Relaxed structures: Si6C5Ge

One point defect at a time was put into Si6C5Ge: C vacancy (site 1 of 5); Si-on-C antisite (site 4 of 5); Si vacancy (site 4 of 6). The perfect cell has 24 atoms. Its lattice was held, and the atoms relaxed.

Si6C5Ge (P1), relaxed in PBEsol (VASP):
24
Lattice="0.0095 -3.146 5.2801 -0.0095 -3.146 -5.2801 8.4634 1.573 0.0153" pbc="T T T"
C 6.713 -1.573 -4.608
Si 0.89 -1.573 -2.693
Si 6.615 -1.573 -2.667
Si 3.758 -3.146 -2.298
C 1.786 -3.146 -1.999
C 7.523 -3.146 -1.986
C 4.814 -1.573 -1.958
C 7.523 0 -1.986
Si 5.048 -4.719 -0.112
Si 1.578 -3.146 -0.1
Si 5.048 -1.573 -0.112
Si 1.578 0 -0.1
Si 7.534 -3.146 -0.017
Si 7.534 0 -0.017
C 0.814 -4.719 0.636
C 0.814 -1.573 0.636
Ge 3.677 -3.146 0.732
C 6.723 -1.573 0.673
Ge 3.677 -0.001 0.732
Si 0.899 -1.573 2.587
Si 6.624 -1.573 2.613
Si 3.768 -3.146 2.982
C 1.795 -3.146 3.281
C 4.824 -1.573 3.322

A neutral C vacancy (site 1 of 5) in Si6C5Ge (P1), 24-atom cell, relaxed in PBEsol (VASP):
23
Lattice="0.0095 -3.146 5.2801 -0.0095 -3.146 -5.2801 8.4634 1.573 0.0153" pbc="T T T"
Ge 3.721 -2.89 -4.516
Si 0.857 -1.595 -2.732
Si 6.47 -1.571 -2.7
Si 3.764 -3.166 -2.233
C 7.501 -3.106 -2.096
C 7.505 -0.039 -2.087
C 1.778 -3.156 -2.008
C 4.734 -1.571 -1.826
Si 7.427 -3.081 -0.156
Si 1.546 -3.174 -0.109
Si 7.46 -0.057 -0.149
Si 1.559 0.018 -0.124
Si 4.953 -1.564 -0.003
Si 5.813 -4.72 0.15
C 0.71 -4.748 0.592
C 0.78 -1.558 0.593
C 6.674 -1.564 0.65
Ge 3.726 -3.388 0.763
Si 0.869 -1.558 2.548
Si 6.608 -1.574 2.582
Si 3.762 -3.127 3.04
C 1.761 -3.142 3.257
C 4.857 -1.577 3.437

A neutral Si-on-C antisite (site 4 of 5) in Si6C5Ge (P1), 24-atom cell, relaxed in PBEsol (VASP):
24
Lattice="0.0095 -3.146 5.2801 -0.0095 -3.146 -5.2801 8.4634 1.573 0.0153" pbc="T T T"
C 6.63 -1.587 -4.615
Si 6.592 -1.554 -2.695
Si 0.876 -1.579 -2.455
Si 3.771 -3.145 -2.277
C 7.474 -3.144 -2.071
C 1.836 -3.147 -1.996
C 4.809 -1.563 -1.971
C 7.481 -0.001 -1.908
Si 1.718 -2.951 -0.153
Si 1.71 -0.191 -0.178
Si 4.982 -4.768 -0.122
Si 7.321 -3.155 -0.147
Si 5.091 -1.523 -0.138
Si 7.509 0.005 0.027
Si 0.852 -4.724 0.664
Ge 3.757 -3.091 0.722
C 0.792 -1.563 0.656
C 6.716 -1.562 0.68
Ge 3.69 -0.055 0.776
Si 0.905 -1.568 2.611
Si 6.607 -1.592 2.595
Si 3.773 -3.148 2.956
C 1.848 -3.146 3.262
C 4.816 -1.583 3.321

A neutral Si vacancy (site 4 of 6) in Si6C5Ge (P1), 24-atom cell, relaxed in PBEsol (VASP):
23
Lattice="0.0095 -3.146 5.2801 -0.0095 -3.146 -5.2801 8.4634 1.573 0.0153" pbc="T T T"
C 6.757 -1.583 -4.503
Si 0.838 -1.571 -2.677
Si 6.601 -1.578 -2.641
Si 3.71 -3.12 -2.352
C 1.76 -3.135 -2.006
C 7.488 -3.16 -1.942
C 4.777 -1.574 -1.92
C 7.48 0.008 -1.937
Si 1.637 -3.159 -0.078
Si 5.038 -1.567 -0.067
Si 1.647 0.019 -0.073
Si 7.481 -3.184 0.025
Si 7.502 0.031 0.028
C 0.816 -4.72 0.644
Ge 3.89 -3.488 0.589
Ge 3.896 0.353 0.59
C 0.882 -1.567 0.651
C 6.726 -1.573 0.71
Si 0.874 -1.576 2.609
Si 6.557 -1.574 2.677
Si 3.724 -3.171 2.928
C 4.648 -1.572 3.127
C 1.781 -3.158 3.274
